Relaxed structures: Mg2Cd3HgS6

In Mg2Cd3HgS6, one S atom in 18 (next to 3 Cd and 1 Mg) was replaced by As, Sb or Bi. All runs used one cell of 36 atoms, in which the atoms and the lattice relaxed.

Mg2Cd3HgS6 (Cm), relaxed in r2SCAN:
{"group": "Cm", "cell": {"a": 15.165, "b": 4.122, "c": 9.774, "beta": 105.1}, "sites": [["Cd", "2a", 0.2759, 0, 0.06], ["Cd", "2a", 0.3886, 0.5, 0.7754], ["Cd", "2a", 0.4443, 0.5, 0.3875], ["Hg", "2a", 0.1098, 0.5, 0.7214], ["Mg", "2a", 0.0577, 0.5, 0.1137], ["Mg", "2a", 0.2234, 0, 0.442], ["S", "2a", 0.1002, 0, 0.5635], ["S", "2a", 0.1482, 0, 0.1859], ["S", "2a", 0.2639, 0.5, 0.9063], ["S", "2a", 0.3143, 0.5, 0.5092], ["S", "2a", 0.4333, 0, 0.2327], ["S", "2a", 0.4865, 0, 0.8564]]}

Mg2Cd3HgS6 (Cm), relaxed in PBEsol:
{"group": "Cm", "cell": {"a": 15.056, "b": 4.099, "c": 9.697, "beta": 105.01}, "sites": [["Cd", "2a", 0.276, 0, 0.0596], ["Cd", "2a", 0.3886, 0.5, 0.7761], ["Cd", "2a", 0.4443, 0.5, 0.3876], ["Hg", "2a", 0.1101, 0.5, 0.721], ["Mg", "2a", 0.0575, 0.5, 0.1129], ["Mg", "2a", 0.2239, 0, 0.4426], ["S", "2a", 0.0995, 0, 0.5642], ["S", "2a", 0.1486, 0, 0.1853], ["S", "2a", 0.2636, 0.5, 0.9063], ["S", "2a", 0.3153, 0.5, 0.5105], ["S", "2a", 0.4326, 0, 0.2334], ["S", "2a", 0.4859, 0, 0.8545]]}

As substituting for S (next to 3 Cd and 1 Mg) in Mg2Cd3HgS6 (Cm), 1 in 18, spin-polarized, relaxed in r2SCAN:
36
Lattice="2.6208 0 -9.4197 -7.6384 6.2007 0.0365 7.6384 6.2007 -0.0365" pbc="T T T"
Cd -0.905 6.215 -8.859
Cd 6.733 8.254 -8.896
Cd 6.597 4.134 -8.788
Mg 3.414 10.335 -8.44
Mg 3.191 2.051 -8.337
Mg 3.191 6.217 -8.337
S 4.333 4.134 -7.657
S -3.159 6.235 -7.671
S 4.48 8.233 -7.708
As 1.113 10.335 -7.268
S 1.005 2.093 -7.201
S 1.005 6.175 -7.201
Cd 8.285 6.212 -5.82
Cd 0.646 8.257 -5.783
Cd 0.722 4.134 -5.73
Mg 4.843 8.27 -5.274
Mg 4.838 4.134 -5.24
Mg -2.796 6.198 -5.237
S -1.579 4.134 -4.609
S 6.032 6.213 -4.614
S -1.607 8.255 -4.578
S 2.637 8.24 -4.152
S 2.652 4.134 -4.083
S -5.002 6.228 -4.116
Hg 2.446 10.335 -2.718
Hg 2.403 2.052 -2.608
Hg 2.403 6.216 -2.608
Cd -1.115 4.134 -2.096
Cd 6.53 6.181 -2.114
Cd -1.109 8.287 -2.078
S 0.168 2.063 -1.35
S 0.168 6.205 -1.35
S 0.237 10.335 -1.414
S -3.359 4.134 -0.886
S 4.29 6.163 -0.889
S -3.349 8.305 -0.852

As substituting for S (next to 3 Cd and 1 Mg) in Mg2Cd3HgS6 (Cm), 1 in 18, spin-polarized, relaxed in PBEsol:
36
Lattice="2.5958 0 -9.3506 -7.5807 6.1633 0.032 7.5807 6.1633 -0.032" pbc="T T T"
Cd -0.895 6.182 -8.797
Cd 6.686 8.199 -8.829
Cd 6.552 4.109 -8.714
Mg 3.397 10.272 -8.398
Mg 3.157 2.034 -8.284
Mg 3.157 6.184 -8.284
S 4.453 8.182 -7.656
S 4.299 4.109 -7.612
S -3.128 6.199 -7.624
As 1.106 10.272 -7.219
S 0.981 2.073 -7.135
S 0.981 6.145 -7.135
Cd 8.216 6.161 -5.765
Cd 0.711 4.109 -5.691
Cd 0.636 8.22 -5.733
Mg 4.803 4.109 -5.201
Mg -2.775 6.158 -5.196
Mg 4.806 8.223 -5.228
S -1.557 4.109 -4.564
S 5.992 6.176 -4.567
S -1.589 8.205 -4.535
S -4.978 6.192 -4.078
S 2.603 8.19 -4.11
S 2.617 4.109 -4.048
Hg 2.437 10.272 -2.698
Hg 2.385 2.042 -2.589
Hg 2.385 6.176 -2.589
Cd -1.111 4.109 -2.074
Cd 6.473 6.142 -2.091
Cd -1.107 8.239 -2.059
S 0.16 2.049 -1.36
S 0.16 6.168 -1.36
S 0.23 10.272 -1.43
S -3.338 4.109 -0.875
S 4.252 6.125 -0.881
S -3.329 8.256 -0.849

Sb substituting for S (next to 3 Cd and 1 Mg) in Mg2Cd3HgS6 (Cm), 1 in 18, spin-polarized, relaxed in r2SCAN:
36
Lattice="2.6415 0 -9.45 -7.6739 6.2216 0.0434 7.6739 6.2216 -0.0434" pbc="T T T"
Cd 6.524 4.148 -8.867
Cd -0.858 6.253 -8.895
Cd 6.815 8.264 -8.939
Mg 3.638 10.369 -8.575
Mg 3.206 2.046 -8.359
Mg 3.206 6.25 -8.359
S 4.314 4.148 -7.668
S -3.114 6.279 -7.702
S 4.56 8.238 -7.745
Sb 1.179 10.369 -7.323
S 1.023 2.119 -7.213
S 1.023 6.177 -7.213
Cd 8.275 6.311 -5.776
Cd 0.721 4.148 -5.733
Cd 0.601 8.206 -5.733
Mg -2.816 6.213 -5.253
Mg 4.858 8.304 -5.296
Mg 4.846 4.148 -5.247
S -1.591 4.148 -4.613
S 6.025 6.243 -4.602
S -1.649 8.274 -4.559
S 2.652 8.246 -4.17
S 2.653 4.148 -4.084
S -5.021 6.271 -4.127
Hg 2.482 10.369 -2.791
Hg 2.408 2.055 -2.61
Hg 2.408 6.24 -2.61
Cd -1.136 4.148 -2.086
Cd 6.563 6.196 -2.105
Cd -1.111 8.321 -2.062
S 0.274 10.369 -1.47
S 0.161 2.072 -1.348
S 0.161 6.224 -1.348
S -3.395 4.148 -0.883
S 4.307 6.179 -0.908
S -3.367 8.338 -0.865

Sb substituting for S (next to 3 Cd and 1 Mg) in Mg2Cd3HgS6 (Cm), 1 in 18, spin-polarized, relaxed in PBEsol:
36
Lattice="2.6126 0 -9.3805 -7.6112 6.1847 0.0371 7.6112 6.1847 -0.0371" pbc="T T T"
Cd 6.76 8.21 -8.87
Cd 6.481 4.123 -8.785
Cd -0.851 6.221 -8.833
Mg 3.634 10.308 -8.54
Mg 3.168 2.03 -8.307
Mg 3.168 6.216 -8.307
S -3.086 6.245 -7.654
S 4.525 8.186 -7.691
S 4.276 4.123 -7.622
Sb 1.186 10.308 -7.278
S 0.996 2.099 -7.146
S 0.996 6.148 -7.146
Cd 0.708 4.123 -5.692
Cd 8.201 6.259 -5.724
Cd 0.59 8.172 -5.687
Mg 4.811 4.123 -5.21
Mg -2.797 6.171 -5.212
Mg 4.814 8.26 -5.25
S -1.57 4.123 -4.567
S 5.979 6.208 -4.555
S -1.633 8.223 -4.518
S -4.999 6.234 -4.089
S 2.612 8.197 -4.126
S 2.618 4.123 -4.049
Hg 2.464 10.308 -2.769
Hg 2.389 2.049 -2.59
Hg 2.389 6.197 -2.59
Cd -1.136 4.123 -2.065
Cd 6.502 6.16 -2.082
Cd -1.109 8.271 -2.045
S 0.259 10.308 -1.483
S 0.151 2.06 -1.358
S 0.151 6.186 -1.358
S -3.378 4.123 -0.872
S 4.266 6.14 -0.896
S -3.346 8.291 -0.859

Bi substituting for S (next to 3 Cd and 1 Mg) in Mg2Cd3HgS6 (Cm), 1 in 18, spin-polarized, relaxed in r2SCAN:
36
Lattice="2.644 0 -9.4536 -7.6822 6.2289 0.0433 7.6822 6.2289 -0.0433" pbc="T T T"
Cd -0.834 6.277 -8.901
Cd 6.848 8.257 -8.944
Cd 6.511 4.153 -8.85
Mg 3.793 10.381 -8.661
Mg 3.205 2.047 -8.358
Mg 3.205 6.259 -8.358
S 4.584 8.236 -7.752
S 4.303 4.153 -7.66
S -3.098 6.298 -7.709
Bi 1.276 10.381 -7.372
S 1.026 2.125 -7.204
S 1.026 6.18 -7.204
Cd 8.255 6.322 -5.771
Cd 0.71 4.153 -5.724
Cd 0.573 8.212 -5.727
Mg -2.828 6.22 -5.254
Mg 4.855 8.314 -5.297
Mg 4.831 4.153 -5.237
S -1.607 4.153 -4.605
S 6.013 6.25 -4.596
S -1.669 8.284 -4.552
S 2.646 8.242 -4.178
S 2.64 4.153 -4.074
S -5.036 6.292 -4.135
Hg 2.485 10.381 -2.842
Hg 2.403 2.056 -2.599
Hg 2.403 6.249 -2.599
Cd -1.162 4.153 -2.072
Cd 6.566 6.202 -2.099
Cd -1.117 8.332 -2.056
S 0.282 10.381 -1.494
S 0.147 2.077 -1.342
S 0.147 6.228 -1.342
S -3.435 4.153 -0.873
S 4.308 6.174 -0.906
S -3.374 8.36 -0.862

Bi substituting for S (next to 3 Cd and 1 Mg) in Mg2Cd3HgS6 (Cm), 1 in 18, spin-polarized, relaxed in PBEsol:
36
Lattice="2.604 0 -9.3773 -7.6075 6.1944 0.0313 7.6075 6.1944 -0.0313" pbc="T T T"
Cd 6.787 8.189 -8.86
Cd -0.82 6.264 -8.829
Cd 6.483 4.13 -8.724
Mg 3.888 10.324 -8.68
Mg 3.156 2.035 -8.295
Mg 3.156 6.224 -8.295
S -3.068 6.273 -7.656
S 4.539 8.181 -7.688
S 4.261 4.13 -7.602
Bi 1.355 10.324 -7.353
S 0.993 2.108 -7.123
S 0.993 6.151 -7.123
Cd 0.678 4.13 -5.668
Cd 8.164 6.248 -5.732
Cd 0.557 8.205 -5.701
Mg 4.773 4.13 -5.186
Mg -2.811 6.184 -5.211
Mg 4.796 8.27 -5.242
S -1.603 4.13 -4.544
S 5.955 6.212 -4.549
S -1.652 8.242 -4.517
S -5.017 6.269 -4.101
S 2.59 8.185 -4.132
S 2.586 4.13 -4.026
Hg 2.449 10.324 -2.849
Hg 2.364 2.054 -2.564
Hg 2.364 6.205 -2.564
Cd 6.487 6.169 -2.075
Cd -1.192 4.13 -2.034
Cd -1.121 8.285 -2.044
S 0.259 10.324 -1.513
S 0.116 2.069 -1.344
S 0.116 6.19 -1.344
S 4.254 6.127 -0.887
S -3.353 8.326 -0.856
S -3.461 4.13 -0.844
